Relaxed structures: AgInB2C2

In AgInB2C2 at 3 GPa, every B atom was replaced by P or Ga. Each began in the structure of AgInB2C2, and the atoms and the lattice relaxed at 3 GPa within its symmetry.

AgInP2C2 (P-3m1), at 3 GPa, relaxed in PBEsol (ABINIT):
{"group": "P-3m1", "cell": {"a": 2.894, "c": 11.309}, "sites": [["Ag", "1b", 0, 0, 0.5], ["C", "2d", "1/3", "2/3", 0.773], ["In", "1a", 0, 0, 0], ["P", "2d", "1/3", "2/3", 0.2884]]}

AgInGa2C2 (P-3m1), at 3 GPa, relaxed in PBEsol (ABINIT):
{"group": "P-3m1", "cell": {"a": 3.366, "c": 9.284}, "sites": [["Ag", "1b", 0, 0, 0.5], ["C", "2d", "1/3", "2/3", 0.72], ["Ga", "2d", "1/3", "2/3", 0.2772], ["In", "1a", 0, 0, 0]]}
